Relaxed structures: MgSe

The amount of Si in MgSe was varied, by putting it in place of one Mg atom in cells of 54, 32 and 16 atoms. In each cell the atoms and the lattice relaxed.

MgSe (F-43m), relaxed in r2SCAN+SOC (our DFT code):
{"group": "F-43m", "cell": {"a": 5.947}, "sites": [["Mg", "4a", 0, 0, 0], ["Se", "4c", 0.25, 0.25, 0.25]]}

Si substituting for Mg in MgSe (F-43m), 3.7% Si, relaxed in HSE06 (our DFT code):
{"group": "F-43m", "cell": {"a": 17.893}, "sites": [["Mg", "16e", 0.1666, 0.1666, 0.3334], ["Mg", "16e", 0.1666, 0.1666, 0.6666], ["Mg", "24f", 0, 0, 0.3334], ["Mg", "48h", 0.0002, 0.1675, 0.8325], ["Se", "4d", 0.25, 0.25, 0.75], ["Se", "16e", 0.0833, 0.0833, 0.4167], ["Se", "16e", 0.0858, 0.0858, 0.0858], ["Se", "24g", 0.0836, 0.25, 0.25], ["Se", "48h", 0.0834, 0.0834, 0.75], ["Si", "4a", 0, 0, 0]]}

Si substituting for Mg in MgSe (F-43m), 3.7% Si, relaxed in PBEsol (our DFT code):
{"group": "F-43m", "cell": {"a": 17.84}, "sites": [["Mg", "16e", 0.1666, 0.1666, 0.3334], ["Mg", "16e", 0.1666, 0.1666, 0.6666], ["Mg", "24f", 0, 0, 0.3334], ["Mg", "48h", 0.0002, 0.1674, 0.8326], ["Se", "4d", 0.25, 0.25, 0.75], ["Se", "16e", 0.0833, 0.0833, 0.4167], ["Se", "16e", 0.0853, 0.0853, 0.0853], ["Se", "24g", 0.0836, 0.25, 0.25], ["Se", "48h", 0.0833, 0.0833, 0.75], ["Si", "4a", 0, 0, 0]]}

Si substituting for Mg in MgSe (F-43m), 3.7% Si, relaxed in r2SCAN (our DFT code):
{"group": "F-43m", "cell": {"a": 17.875}, "sites": [["Mg", "16e", 0.1666, 0.1666, 0.6666], ["Mg", "16e", 0.1667, 0.1667, 0.3333], ["Mg", "24f", 0, 0, 0.3334], ["Mg", "48h", 0.0003, 0.1675, 0.8325], ["Se", "4d", 0.25, 0.25, 0.75], ["Se", "16e", 0.0833, 0.0833, 0.4167], ["Se", "16e", 0.0861, 0.0861, 0.0861], ["Se", "24g", 0.0836, 0.25, 0.25], ["Se", "48h", 0.0834, 0.0834, 0.75], ["Si", "4a", 0, 0, 0]]}

Si substituting for Mg in MgSe (F-43m), 3.7% Si, relaxed in SG4 (VASP):
{"group": "F-43m", "cell": {"a": 17.809}, "sites": [["Mg", "16e", 0.1666, 0.1666, 0.3334], ["Mg", "16e", 0.1666, 0.1666, 0.6666], ["Mg", "24f", 0, 0, 0.3333], ["Mg", "48h", 0.0001, 0.1674, 0.8326], ["Se", "4d", 0.25, 0.25, 0.75], ["Se", "16e", 0.0833, 0.0833, 0.4167], ["Se", "16e", 0.085, 0.085, 0.085], ["Se", "24g", 0.0836, 0.25, 0.25], ["Se", "48h", 0.0833, 0.0833, 0.75], ["Si", "4a", 0, 0, 0]]}

Si substituting for Mg in MgSe (F-43m), 3.7% Si, relaxed in r2SCAN+SOC (our DFT code):
{"group": "F-43m", "cell": {"a": 17.876}, "sites": [["Mg", "16e", 0.1666, 0.1666, 0.6666], ["Mg", "16e", 0.1667, 0.1667, 0.3333], ["Mg", "24f", 0, 0, 0.3334], ["Mg", "48h", 0.0003, 0.1675, 0.8325], ["Se", "4d", 0.25, 0.25, 0.75], ["Se", "16e", 0.0833, 0.0833, 0.4167], ["Se", "16e", 0.0861, 0.0861, 0.0861], ["Se", "24g", 0.0836, 0.25, 0.25], ["Se", "48h", 0.0834, 0.0834, 0.75], ["Si", "4a", 0, 0, 0]]}

Si substituting for Mg in MgSe (F-43m), 6.25% Si, relaxed in HSE06 (our DFT code):
{"group": "I-43m", "cell": {"a": 11.943}, "sites": [["Mg", "6b", 0, 0, 0.5], ["Mg", "24g", 0.0001, 0.2515, 0.7485], ["Se", "8c", 0.1289, 0.1289, 0.1289], ["Se", "24g", 0.1242, 0.1242, 0.6254], ["Si", "2a", 0, 0, 0]]}

Si substituting for Mg in MgSe (F-43m), 6.25% Si, relaxed in PBEsol (our DFT code):
{"group": "I-43m", "cell": {"a": 11.906}, "sites": [["Mg", "6b", 0, 0, 0.5], ["Mg", "24g", 0, 0.2514, 0.7486], ["Se", "8c", 0.1281, 0.1281, 0.1281], ["Se", "24g", 0.1242, 0.1242, 0.6254], ["Si", "2a", 0, 0, 0]]}

Si substituting for Mg in MgSe (F-43m), 6.25% Si, relaxed in r2SCAN (our DFT code):
{"group": "I-43m", "cell": {"a": 11.932}, "sites": [["Mg", "6b", 0, 0, 0.5], ["Mg", "24g", 0.0003, 0.2516, 0.7484], ["Se", "8c", 0.1295, 0.1295, 0.1295], ["Se", "24g", 0.1242, 0.1242, 0.6253], ["Si", "2a", 0, 0, 0]]}

Si substituting for Mg in MgSe (F-43m), 6.25% Si, relaxed in SG4 (VASP):
{"group": "I-43m", "cell": {"a": 11.884}, "sites": [["Mg", "6b", 0, 0, 0.5], ["Mg", "24g", 0.0001, 0.2514, 0.2514], ["Se", "8c", 0.1278, 0.1278, 0.1278], ["Se", "24g", 0.1242, 0.1242, 0.6255], ["Si", "2a", 0, 0, 0]]}

Si substituting for Mg in MgSe (F-43m), 6.25% Si, relaxed in r2SCAN+SOC (our DFT code):
{"group": "I-43m", "cell": {"a": 11.932}, "sites": [["Mg", "6b", 0, 0, 0.5], ["Mg", "24g", 0.0002, 0.2516, 0.7484], ["Se", "8c", 0.1295, 0.1295, 0.1295], ["Se", "24g", 0.1242, 0.1242, 0.6253], ["Si", "2a", 0, 0, 0]]}

Si substituting for Mg in MgSe (F-43m), 12.5% Si, relaxed in HSE06 (our DFT code):
{"group": "F-43m", "cell": {"a": 11.975}, "sites": [["Mg", "4b", 0, 0, 0.5], ["Mg", "24g", 0.0004, 0.25, 0.75], ["Se", "16e", 0.125, 0.125, 0.625], ["Se", "16e", 0.1277, 0.1277, 0.1277], ["Si", "4a", 0, 0, 0]]}

Si substituting for Mg in MgSe (F-43m), 12.5% Si, relaxed in PBEsol (our DFT code):
{"group": "F-43m", "cell": {"a": 11.93}, "sites": [["Mg", "4b", 0, 0, 0.5], ["Mg", "24g", 0.0003, 0.25, 0.75], ["Se", "16e", 0.125, 0.125, 0.625], ["Se", "16e", 0.1269, 0.1269, 0.1269], ["Si", "4a", 0, 0, 0]]}

Si substituting for Mg in MgSe (F-43m), 12.5% Si, relaxed in r2SCAN (our DFT code):
{"group": "F-43m", "cell": {"a": 11.965}, "sites": [["Mg", "4b", 0, 0, 0.5], ["Mg", "24g", 0.0006, 0.25, 0.75], ["Se", "16e", 0.125, 0.125, 0.625], ["Se", "16e", 0.1281, 0.1281, 0.1281], ["Si", "4a", 0, 0, 0]]}

Si substituting for Mg in MgSe (F-43m), 12.5% Si, relaxed in SG4 (VASP):
{"group": "F-43m", "cell": {"a": 11.905}, "sites": [["Mg", "4b", 0, 0, 0.5], ["Mg", "24g", 0.0002, 0.25, 0.75], ["Se", "16e", 0.125, 0.125, 0.625], ["Se", "16e", 0.1265, 0.1265, 0.1265], ["Si", "4a", 0, 0, 0]]}

Si substituting for Mg in MgSe (F-43m), 12.5% Si, relaxed in LDA (GPAW):
{"group": "F-43m", "cell": {"a": 11.805}, "sites": [["Mg", "4b", 0, 0, 0.5], ["Mg", "24g", 0.0004, 0.25, 0.75], ["Se", "16e", 0.125, 0.125, 0.625], ["Se", "16e", 0.1274, 0.1274, 0.1274], ["Si", "4a", 0, 0, 0]]}

Si substituting for Mg in MgSe (F-43m), 12.5% Si, relaxed in r2SCAN+SOC (our DFT code):
{"group": "F-43m", "cell": {"a": 11.965}, "sites": [["Mg", "4b", 0, 0, 0.5], ["Mg", "24g", 0.0006, 0.25, 0.75], ["Se", "16e", 0.125, 0.125, 0.625], ["Se", "16e", 0.1281, 0.1281, 0.1281], ["Si", "4a", 0, 0, 0]]}
